Computed properties of PdIrGe (P63mc)

This crystal was derived from PdPtGe (P63mc) by replacing Pt by Ir.

We optimised the atoms and lattice with plane-wave r2SCAN in our DFT code, keeping the symmetry. For comparison we relaxed it with the hybrid HSE06 (our DFT code).

Computing times, on virtual CPUs of a shared AMD EPYC server
Method | k-points | One run
r2SCAN (our DFT code) | 11×11×6 | 68 s on 1 CPU
r2SCAN+D3(BJ)-ATM (our DFT code) | 11×11×6 | 31 s on 1 CPU
MS1 (VASP) | 11×11×6 | not given
HSE06 (our DFT code) | 9×9×5 | 48 s on 6 CPUs
HISS (our DFT code) | 9×9×5 | 64 s on 6 CPUs
PBEsol+DMFT (w2dynamics) | 14×14×8 | not given
One run is the wall time to compute the 6-atom cell from scratch, at fixed geometry with those k-points, plus any analysis of its bands, orbitals and charges, which differs between methods. DMFT's k-points and times are for primitive cells, which can have fewer atoms, and one run covers its bands and all the iterations of its loop.

The plasma energy is the unscreened one, from the bands' slopes on the Fermi surface, which was sampled on a fine grid of its own, and not on the k-mesh. It is not the plasmon's energy, which is shifted by transitions between bands. Among metals that have been measured, Drude fits to optical data mostly come within 10% of such values for simple and noble metals. They are up to about 40% lower for transition metals and their compounds, and lower still for strongly correlated ones. The mean over directions is a root mean square. Spin-orbit coupling can matter with Ir: in tests on metals with 5d elements, it lowered the plasma energy by 5% typically and 17% at most. The resistivity is only the part that phonons cause in a perfect, ordered crystal, by the Boltzmann equation with harmonic phonons and no thermal expansion. In tests, half of 74 compounds measured 1.1 to 2 times r2SCAN's value, or 1.2 to 2.1 times PBEsol's, in part from their defects. A quarter measured more, carbides often several times as much, and a few about a third less than was computed. Spin-orbit coupling is left out, and can matter with Ir: in tests with Ta, W, Re, Ir and Pt, leaving it out put the resistivity 4 to 36% low. The mean over directions is the inverse of the mean conductivity, and is near a polycrystal's value. HSE06 tends to make a metal's bands too wide and its moments too large, so a GGA is often nearer to measurement.

The crystal is hexagonal, P63mc (No. 186), with a = 4.139 Å, c = 6.174 Å. Its sites are Ge 2b (2/3, 1/3, 0.340); Pd 2a (0, 0, 0.004); Ir 2b (1/3, 2/3, 0.246).

Formation energy (eV/atom): r2SCAN gives −0.280, HSE06 gives −0.414
Volume per atom (Å³): r2SCAN gives 15.27, HSE06 gives 14.96
Resistivity from phonons at 300 K (mean over directions), in μΩ cm: r2SCAN gives 9.81
Drude plasma energy (mean over directions), in eV: r2SCAN gives 5.65

It has no band gap in r2SCAN, and the states at the Fermi level are mainly Ir d and Pd d. It has none in HSE06 or HISS either. Local-orbital optB88-vdW in the program CP2K disagrees on the formation energy, giving −0.147 eV/atom. Dynamical mean-field theory (PBEsol+DMFT in w2dynamics; U = 5.1 eV and J = 0.7 eV on Pd d) describes the paramagnet at 600 K. Such results depend on U and J. The paramagnet is a Fermi liquid. It has a mass enhancement of 1.0 and no large unscreened d moment.

At 0 K, r2SCAN finds no imaginary vibration in a supercell of 192 atoms.